YPdP (F-43m)

This crystal was built from YPdSb (F-43m) by replacing Sb by P.

Method
VASP relaxed the cell in r2SCAN, with PBE PAW potentials (P, Y_sv, Pd), a 450 eV cutoff, Gaussian smearing of 0.02 eV. A copy was also relaxed with the hybrid HSE06 (VASP).

Computing times, on virtual CPUs of a shared Intel Xeon server
Method | k-points | One run
r2SCAN (VASP) | 7×7×7 | not given
TM (VASP) | 7×7×7 | not given
rSCAN (GPAW) | 7×7×7 | 33 s on 2 CPUs
M06 (VASP) | 4×4×4 | not given
HSE06 (VASP) | 4×4×4 | not given
RPA@r2SCAN (VASP) | n/a | not given
One run is the wall time to compute the 3-atom cell from scratch, at fixed geometry with those k-points, plus any analysis of its bands, orbitals and charges, which differs between methods. Semilocal runs correct the energies, forces and stresses of HSE06 (VASP) for a coarse k-mesh, and a single run's time leaves them out. The RPA's time for a cell covers about twenty starts of its program, on the primitive cell and several k-meshes, which count as one run.

The formation energy's elemental references include orthorhombic P. A mobility here is the drift mobility that phonons alone allow, with no impurities, defects or alloy disorder; a Hall mobility can be 0.6 to 2 times that. It is from the Boltzmann equation at the r2SCAN geometry, with bands fitted to a separate HSE06 run and spin–orbit coupling added. The phonons and couplings are PBEsol's, as the program for them takes no meta-GGA. The phonons are adjusted to match the speeds of sound and zone-centre vibrations of r2SCAN (VASP), and PBEsol's permittivity is lowered by a rule tuned to measured ones. In tests with r2SCAN the mobility was 0.7 to 1.2 times the highest measured one for the purest crystals (Si, Ge, GaAs and InP). Across 33 crystals this ratio was typically 1.3, as it was with PBEsol, and between 0.8 and 5 in four cases out of five. A change of under about 10% can be numerical. The HSE06 k-mesh is coarse, which can put its gap about 0.1 eV off.

Structure
data_YPdP
_symmetry_space_group_name_H-M 'F-43m'
_symmetry_Int_Tables_number 216
_cell_length_a 6.237
_cell_length_b 6.237
_cell_length_c 6.237
_cell_angle_alpha 90
_cell_angle_beta 90
_cell_angle_gamma 90
loop_
_atom_site_label
_atom_site_fract_x
_atom_site_fract_y
_atom_site_fract_z
Y1 0 0 0
Pd1 0.25 0.25 0.25
P1 0 0 0.5

Stability
At 0 K, r2SCAN finds no imaginary vibration at the zone centre. The RPA's numerical error is about 5 meV per atom in a crystal with a clear gap and 15 in one without, or at times three times that, so it doesn't resolve smaller differences. In RPA@r2SCAN (VASP), at the r2SCAN geometry, this crystal's formation energy from the elements is −1.127 eV/atom.

Properties
Property | Method and value
Band gap (eV) | r2SCAN gives 0.69, HSE06 gives 0.99
Formation energy (eV/atom) | r2SCAN gives −1.165, HSE06 gives −1.262
Volume per atom (Å³) | r2SCAN gives 20.22, HSE06 gives 20.05
Electron mobility at 300 K (mean over directions), in cm²/(V s) | r2SCAN gives 76.5

In r2SCAN the gap is indirect; the conduction edge is mainly Pd d and Y d. M06 typically makes a semiconductor's gap 0.5 eV too wide. The hybrid M06 in the program VASP disagrees on the band gap, giving 1.64 eV.